Relaxed structures: Pb4CdS3Se2

In Pb4CdS3Se2, every Cd atom was replaced by Mg, Zn or Hg. Each began in the structure of Pb4CdS3Se2, and the atoms and the lattice relaxed within its symmetry.

Pb4CdS3Se2 (I4mm), relaxed in PBEsol (VASP):
{"group": "I4mm", "cell": {"a": 4.182, "c": 29.347}, "sites": [["Cd", "2a", 0, 0, 0.397], ["Pb", "2a", 0, 0, 0.2007], ["Pb", "2a", 0, 0, 0.6012], ["Pb", "2a", 0, 0, 0.8015], ["Pb", "2a", 0, 0, 0.9995], ["S", "2a", 0, 0, 0.103], ["S", "2a", 0, 0, 0.3062], ["S", "2a", 0, 0, 0.6986], ["Se", "2a", 0, 0, 0.4924], ["Se", "2a", 0, 0, 0.8999]]}

Pb4MgS3Se2 (I4mm), relaxed in PBEsol (VASP):
{"group": "I4mm", "cell": {"a": 4.167, "c": 29.265}, "sites": [["Mg", "2a", 0, 0, 0.3967], ["Pb", "2a", 0, 0, 0.2009], ["Pb", "2a", 0, 0, 0.6008], ["Pb", "2a", 0, 0, 0.8022], ["Pb", "2a", 0, 0, 0.9991], ["S", "2a", 0, 0, 0.1035], ["S", "2a", 0, 0, 0.3092], ["S", "2a", 0, 0, 0.698], ["Se", "2a", 0, 0, 0.4899], ["Se", "2a", 0, 0, 0.8998]]}

Pb4ZnS3Se2 (I4mm), unstable to distortion according to a learned potential, relaxed in PBEsol (VASP):
{"group": "I4mm", "cell": {"a": 4.162, "c": 29.023}, "sites": [["Pb", "2a", 0, 0, 0.2014], ["Pb", "2a", 0, 0, 0.6003], ["Pb", "2a", 0, 0, 0.8043], ["Pb", "2a", 0, 0, 0.9976], ["S", "2a", 0, 0, 0.1051], ["S", "2a", 0, 0, 0.3146], ["S", "2a", 0, 0, 0.6965], ["Se", "2a", 0, 0, 0.4837], ["Se", "2a", 0, 0, 0.9001], ["Zn", "2a", 0, 0, 0.3965]]}

Pb4HgS3Se2 (I4mm), unstable to distortion according to a learned potential, relaxed in PBEsol (VASP):
{"group": "I4mm", "cell": {"a": 4.181, "c": 29.444}, "sites": [["Hg", "2a", 0, 0, 0.3968], ["Pb", "2a", 0, 0, 0.2007], ["Pb", "2a", 0, 0, 0.6014], ["Pb", "2a", 0, 0, 0.8007], ["Pb", "2a", 0, 0, 0.9999], ["S", "2a", 0, 0, 0.1023], ["S", "2a", 0, 0, 0.3031], ["S", "2a", 0, 0, 0.6995], ["Se", "2a", 0, 0, 0.4954], ["Se", "2a", 0, 0, 0.9]]}

Pb4ZnS3Se2 (I4mm), held on the lattice of Pb4CdS3Se2, relaxed in r2SCAN (VASP):
{"group": "I4mm", "cell": {"a": 4.235, "c": 29.735}, "sites": [["Pb", "2a", 0, 0, 0.1995], ["Pb", "2a", 0, 0, 0.6018], ["Pb", "2a", 0, 0, 0.8069], ["Pb", "2a", 0, 0, 0.9945], ["S", "2a", 0, 0, 0.1066], ["S", "2a", 0, 0, 0.3177], ["S", "2a", 0, 0, 0.6945], ["Se", "2a", 0, 0, 0.4815], ["Se", "2a", 0, 0, 0.8999], ["Zn", "2a", 0, 0, 0.3971]]}

Pb4ZnS3Se2 (I4mm), held on the lattice of Pb4CdS3Se2, relaxed in PBEsol (VASP):
{"group": "I4mm", "cell": {"a": 4.182, "c": 29.346}, "sites": [["Pb", "2a", 0, 0, 0.2005], ["Pb", "2a", 0, 0, 0.6011], ["Pb", "2a", 0, 0, 0.8052], ["Pb", "2a", 0, 0, 0.9966], ["S", "2a", 0, 0, 0.1053], ["S", "2a", 0, 0, 0.3156], ["S", "2a", 0, 0, 0.6962], ["Se", "2a", 0, 0, 0.4829], ["Se", "2a", 0, 0, 0.9], ["Zn", "2a", 0, 0, 0.3966]]}
